Relaxed structures: TiOsFeAl

Biaxial strain was applied to TiOsFeAl in the (001) plane. Positive strain is tensile. The atoms and the rest of the lattice relaxed, so that the only stress is the imposed one.

TiOsFeAl (F-43m), spin-polarized, relaxed in LDA (our DFT code):
{"group": "F-43m", "cell": {"a": 5.885}, "sites": [["Al", "4b", 0, 0, 0.5], ["Fe", "4c", 0.25, 0.25, 0.25], ["Os", "4d", 0.25, 0.25, 0.75], ["Ti", "4a", 0, 0, 0]]}

TiOsFeAl (F-43m), spin-polarized, relaxed in OFR2 (VASP):
{"group": "F-43m", "cell": {"a": 5.948}, "sites": [["Al", "4b", 0, 0, 0.5], ["Fe", "4c", 0.25, 0.25, 0.25], ["Os", "4d", 0.25, 0.25, 0.75], ["Ti", "4a", 0, 0, 0]]}

TiOsFeAl (F-43m), +1.2% biaxial strain in the (001) plane, spin-polarized, relaxed in PBEsol (VASP):
{"group": "I-4m2", "cell": {"a": 4.25, "c": 5.873}, "sites": [["Al", "2b", 0, 0, 0.5], ["Fe", "2d", 0, 0.5, 0.75], ["Os", "2c", 0, 0.5, 0.25], ["Ti", "2a", 0, 0, 0]]}

TiOsFeAl (F-43m), +1.2% biaxial strain in the (001) plane, spin-polarized, relaxed in LDA (our DFT code):
{"group": "I-4m2", "cell": {"a": 4.212, "c": 5.818}, "sites": [["Al", "2b", 0, 0, 0.5], ["Fe", "2d", 0, 0.5, 0.75], ["Os", "2c", 0, 0.5, 0.25], ["Ti", "2a", 0, 0, 0]]}

TiOsFeAl (F-43m), +1.2% biaxial strain in the (001) plane, spin-polarized, relaxed in r2SCAN (our DFT code):
{"group": "I-4m2", "cell": {"a": 4.278, "c": 5.909}, "sites": [["Al", "2b", 0, 0, 0.5], ["Fe", "2c", 0, 0.5, 0.25], ["Os", "2d", 0, 0.5, 0.75], ["Ti", "2a", 0, 0, 0]]}

TiOsFeAl (F-43m), +1.2% biaxial strain in the (001) plane, spin-polarized, relaxed in OFR2 (VASP):
{"group": "I-4m2", "cell": {"a": 4.257, "c": 5.88}, "sites": [["Al", "2b", 0, 0, 0.5], ["Fe", "2d", 0, 0.5, 0.75], ["Os", "2c", 0, 0.5, 0.25], ["Ti", "2a", 0, 0, 0]]}

TiOsFeAl (F-43m), +2.4% biaxial strain in the (001) plane, spin-polarized, relaxed in PBEsol (VASP):
{"group": "I-4m2", "cell": {"a": 4.3, "c": 5.813}, "sites": [["Al", "2b", 0, 0, 0.5], ["Fe", "2d", 0, 0.5, 0.75], ["Os", "2c", 0, 0.5, 0.25], ["Ti", "2a", 0, 0, 0]]}

TiOsFeAl (F-43m), +2.4% biaxial strain in the (001) plane, spin-polarized, relaxed in LDA (our DFT code):
{"group": "I-4m2", "cell": {"a": 4.261, "c": 5.757}, "sites": [["Al", "2b", 0, 0, 0.5], ["Fe", "2d", 0, 0.5, 0.75], ["Os", "2c", 0, 0.5, 0.25], ["Ti", "2a", 0, 0, 0]]}

TiOsFeAl (F-43m), +2.4% biaxial strain in the (001) plane, spin-polarized, relaxed in r2SCAN (our DFT code):
{"group": "I-4m2", "cell": {"a": 4.329, "c": 5.849}, "sites": [["Al", "2b", 0, 0, 0.5], ["Fe", "2d", 0, 0.5, 0.75], ["Os", "2c", 0, 0.5, 0.25], ["Ti", "2a", 0, 0, 0]]}

TiOsFeAl (F-43m), +2.4% biaxial strain in the (001) plane, spin-polarized, relaxed in OFR2 (VASP):
{"group": "I-4m2", "cell": {"a": 4.307, "c": 5.82}, "sites": [["Al", "2b", 0, 0, 0.5], ["Fe", "2c", 0, 0.5, 0.25], ["Os", "2d", 0, 0.5, 0.75], ["Ti", "2a", 0, 0, 0]]}

TiOsFeAl (F-43m), +3.6% biaxial strain in the (001) plane, spin-polarized, relaxed in PBEsol (VASP):
{"group": "I-4m2", "cell": {"a": 4.351, "c": 5.758}, "sites": [["Al", "2b", 0, 0, 0.5], ["Fe", "2d", 0, 0.5, 0.75], ["Os", "2c", 0, 0.5, 0.25], ["Ti", "2a", 0, 0, 0]]}

TiOsFeAl (F-43m), +3.6% biaxial strain in the (001) plane, spin-polarized, relaxed in LDA (our DFT code):
{"group": "I-4m2", "cell": {"a": 4.311, "c": 5.7}, "sites": [["Al", "2b", 0, 0, 0.5], ["Fe", "2c", 0, 0.5, 0.25], ["Os", "2d", 0, 0.5, 0.75], ["Ti", "2a", 0, 0, 0]]}

TiOsFeAl (F-43m), +3.6% biaxial strain in the (001) plane, spin-polarized, relaxed in r2SCAN (our DFT code) (doubtful):
{"group": "I-4m2", "cell": {"a": 4.38, "c": 5.786}, "sites": [["Al", "2b", 0, 0, 0.5], ["Fe", "2c", 0, 0.5, 0.25], ["Os", "2d", 0, 0.5, 0.75], ["Ti", "2a", 0, 0, 0]]}

TiOsFeAl (F-43m), +3.6% biaxial strain in the (001) plane, spin-polarized, relaxed in OFR2 (VASP):
{"group": "I-4m2", "cell": {"a": 4.358, "c": 5.762}, "sites": [["Al", "2b", 0, 0, 0.5], ["Fe", "2d", 0, 0.5, 0.75], ["Os", "2c", 0, 0.5, 0.25], ["Ti", "2a", 0, 0, 0]]}

TiOsFeAl (F-43m), +3.6% biaxial strain in the (001) plane, other dimensions held, spin-polarized, relaxed in PBEsol (VASP):
{"group": "I-4m2", "cell": {"a": 4.351, "c": 5.939}, "sites": [["Al", "2b", 0, 0, 0.5], ["Fe", "2d", 0, 0.5, 0.75], ["Os", "2c", 0, 0.5, 0.25], ["Ti", "2a", 0, 0, 0]]}

TiOsFeAl (F-43m), +3.6% biaxial strain in the (001) plane, other dimensions held, spin-polarized, relaxed in LDA (our DFT code):
{"group": "I-4m2", "cell": {"a": 4.311, "c": 5.885}, "sites": [["Al", "2b", 0, 0, 0.5], ["Fe", "2c", 0, 0.5, 0.25], ["Os", "2d", 0, 0.5, 0.75], ["Ti", "2a", 0, 0, 0]]}

TiOsFeAl (F-43m), +3.6% biaxial strain in the (001) plane, other dimensions held, spin-polarized, relaxed in r2SCAN (our DFT code) (doubtful):
{"group": "I-4m2", "cell": {"a": 4.38, "c": 5.979}, "sites": [["Al", "2b", 0, 0, 0.5], ["Fe", "2c", 0, 0.5, 0.25], ["Os", "2d", 0, 0.5, 0.75], ["Ti", "2a", 0, 0, 0]]}

TiOsFeAl (F-43m), +3.6% biaxial strain in the (001) plane, other dimensions held, spin-polarized, relaxed in OFR2 (VASP):
{"group": "I-4m2", "cell": {"a": 4.358, "c": 5.948}, "sites": [["Al", "2b", 0, 0, 0.5], ["Fe", "2d", 0, 0.5, 0.75], ["Os", "2c", 0, 0.5, 0.25], ["Ti", "2a", 0, 0, 0]]}
